Relaxed structures: GeSi3O8

In GeSi3O8, one Ge atom in 4 was replaced by Ga, In or Sb. All runs used one cell of 48 atoms, in which the atoms and the lattice relaxed.

Sb substituting for Ge in GeSi3O8 (Immm), 1 in 4, spin-polarized, relaxed in PBE (Quantum ESPRESSO):
{"group": "Fmmm", "cell": {"a": 11.124, "b": 12.153, "c": 12.377}, "sites": [["Ge", "4a", 0, 0, 0], ["Ge", "8f", 0.25, 0.25, 0.25], ["O", "8i", 0, 0, 0.152], ["O", "8i", 0, 0, 0.3324], ["O", "16j", 0.25, 0.25, 0.0943], ["O", "16m", 0, 0.2464, 0.4064], ["O", "16n", 0.2496, 0, 0.156], ["O", "16o", 0.1288, 0.099, 0], ["O", "16o", 0.1451, 0.1025, 0.5], ["O", "32p", 0.1188, 0.1518, 0.2481], ["Sb", "4b", 0, 0, 0.5], ["Si", "8c", 0, 0.25, 0.25], ["Si", "8g", 0.2444, 0, 0], ["Si", "16n", 0.1251, 0, 0.2451], ["Si", "16o", 0.1271, 0.2494, 0]]}
